Relaxed structures: MgSc2Pd4Sn

One point defect at a time was put into MgSc2Pd4Sn: Pd vacancy (next to 3 Mg, 6 Pd, 4 Sc and 1 Sn); Sc-on-Pd antisite (next to 3 Mg, 6 Pd, 4 Sc and 1 Sn); Sn vacancy. The perfect cell has 32 atoms. Its lattice was held, and the atoms relaxed.

A neutral Pd vacancy (next to 3 Mg, 6 Pd, 4 Sc and 1 Sn) in MgSc2Pd4Sn (R-3m), 32-atom cell, relaxed in r2SCAN:
{"group": "R3m", "cell": {"a": 9.166, "c": 22.617}, "sites": [["Mg", "3a", 0, 0, 0.4995], ["Mg", "9b", 0.0004, 0.5002, 0.4996], ["Pd", "3a", 0, 0, 0.3776], ["Pd", "3a", 0, 0, 0.624], ["Pd", "3a", 0, 0, 0.8761], ["Pd", "9b", 0.0013, 0.5006, 0.1271], ["Pd", "9b", 0.0039, 0.5019, 0.3767], ["Pd", "9b", 0.1692, 0.3383, 0.2069], ["Pd", "9b", 0.1693, 0.3386, 0.9543], ["Sc", "3a", 0, 0, 0.2468], ["Sc", "3a", 0, 0, 0.7513], ["Sc", "9b", 0.0061, 0.5031, 0.7501], ["Sc", "9b", 0.1669, 0.3338, 0.5834], ["Sn", "3a", 0, 0, 0.003], ["Sn", "9b", 0.0024, 0.5012, 0.0003]]}

A neutral Pd vacancy (next to 3 Mg, 6 Pd, 4 Sc and 1 Sn) in MgSc2Pd4Sn (R-3m), 32-atom cell, relaxed in PBEsol:
{"group": "R3m", "cell": {"a": 9.104, "c": 22.456}, "sites": [["Mg", "3a", 0, 0, 0.5006], ["Mg", "9b", 0.0012, 0.5006, 0.5006], ["Pd", "3a", 0, 0, 0.1237], ["Pd", "3a", 0, 0, 0.3756], ["Pd", "3a", 0, 0, 0.6229], ["Pd", "9b", 0.0045, 0.5022, 0.3785], ["Pd", "9b", 0.0057, 0.5029, 0.1259], ["Pd", "9b", 0.1673, 0.3347, 0.2067], ["Pd", "9b", 0.169, 0.3379, 0.9573], ["Sc", "3a", 0, 0, 0.2483], ["Sc", "3a", 0, 0, 0.7534], ["Sc", "9b", 0.0006, 0.5003, 0.7502], ["Sc", "9b", 0.1698, 0.3397, 0.583], ["Sn", "3a", 0, 0, 0.9968], ["Sn", "9b", 0.1679, 0.3359, 0.333]]}

A neutral Sc-on-Pd antisite (next to 3 Mg, 6 Pd, 4 Sc and 1 Sn) in MgSc2Pd4Sn (R-3m), 32-atom cell, relaxed in r2SCAN:
{"group": "R3m", "cell": {"a": 9.166, "c": 22.617}, "sites": [["Mg", "3a", 0, 0, 0.5029], ["Mg", "9b", 0.0194, 0.5097, 0.5004], ["Pd", "3a", 0, 0, 0.3842], ["Pd", "3a", 0, 0, 0.6222], ["Pd", "3a", 0, 0, 0.8762], ["Pd", "9b", 0.0021, 0.5011, 0.6198], ["Pd", "9b", 0.0036, 0.5018, 0.1263], ["Pd", "9b", 0.0173, 0.5086, 0.8696], ["Pd", "9b", 0.1709, 0.3419, 0.7137], ["Sc", "3a", 0, 0, 0.1307], ["Sc", "3a", 0, 0, 0.2616], ["Sc", "3a", 0, 0, 0.7495], ["Sc", "9b", 0.0039, 0.5019, 0.2497], ["Sc", "9b", 0.1716, 0.3433, 0.0795], ["Sn", "3a", 0, 0, 0.9987], ["Sn", "9b", 0.1685, 0.337, 0.3323]]}

A neutral Sc-on-Pd antisite (next to 3 Mg, 6 Pd, 4 Sc and 1 Sn) in MgSc2Pd4Sn (R-3m), 32-atom cell, relaxed in PBEsol:
{"group": "R3m", "cell": {"a": 9.104, "c": 22.456}, "sites": [["Mg", "3a", 0, 0, 0.4969], ["Mg", "9b", 0.1761, 0.3522, 0.833], ["Pd", "3a", 0, 0, 0.1233], ["Pd", "3a", 0, 0, 0.3766], ["Pd", "3a", 0, 0, 0.6162], ["Pd", "9b", 0.0058, 0.5029, 0.6207], ["Pd", "9b", 0.1677, 0.3354, 0.7132], ["Pd", "9b", 0.1688, 0.3375, 0.2075], ["Pd", "9b", 0.1743, 0.3486, 0.463], ["Sc", "3a", 0, 0, 0.2499], ["Sc", "3a", 0, 0, 0.7392], ["Sc", "3a", 0, 0, 0.8694], ["Sc", "9b", 0.0089, 0.5045, 0.2535], ["Sc", "9b", 0.1686, 0.3371, 0.0839], ["Sn", "3a", 0, 0, 0.0009], ["Sn", "9b", 0.0023, 0.5011, 0.001]]}

A neutral Sn vacancy in MgSc2Pd4Sn (R-3m), 32-atom cell, relaxed in r2SCAN:
{"group": "R-3m", "cell": {"a": 9.166, "c": 22.617}, "sites": [["Mg", "3b", 0, 0, 0.5], ["Mg", "9d", 0, 0.5, 0.5], ["Pd", "6c", 0, 0, 0.1273], ["Pd", "6c", 0, 0, 0.379], ["Pd", "18h", 0.0007, 0.5003, 0.1267], ["Pd", "18h", 0.0036, 0.5018, 0.6236], ["Sc", "6c", 0, 0, 0.251], ["Sc", "18h", 0.0054, 0.5027, 0.7488], ["Sn", "9e", 0, 0.5, 0]]}

A neutral Sn vacancy in MgSc2Pd4Sn (R-3m), 32-atom cell, relaxed in PBEsol:
{"group": "R-3m", "cell": {"a": 9.104, "c": 22.456}, "sites": [["Mg", "3b", 0, 0, 0.5], ["Mg", "9d", 0, 0.5, 0.5], ["Pd", "6c", 0, 0, 0.1266], ["Pd", "6c", 0, 0, 0.3785], ["Pd", "18h", 0.0006, 0.5003, 0.1263], ["Pd", "18h", 0.0055, 0.5027, 0.6243], ["Sc", "6c", 0, 0, 0.2508], ["Sc", "18h", 0.0054, 0.5027, 0.749], ["Sn", "9e", 0, 0.5, 0]]}
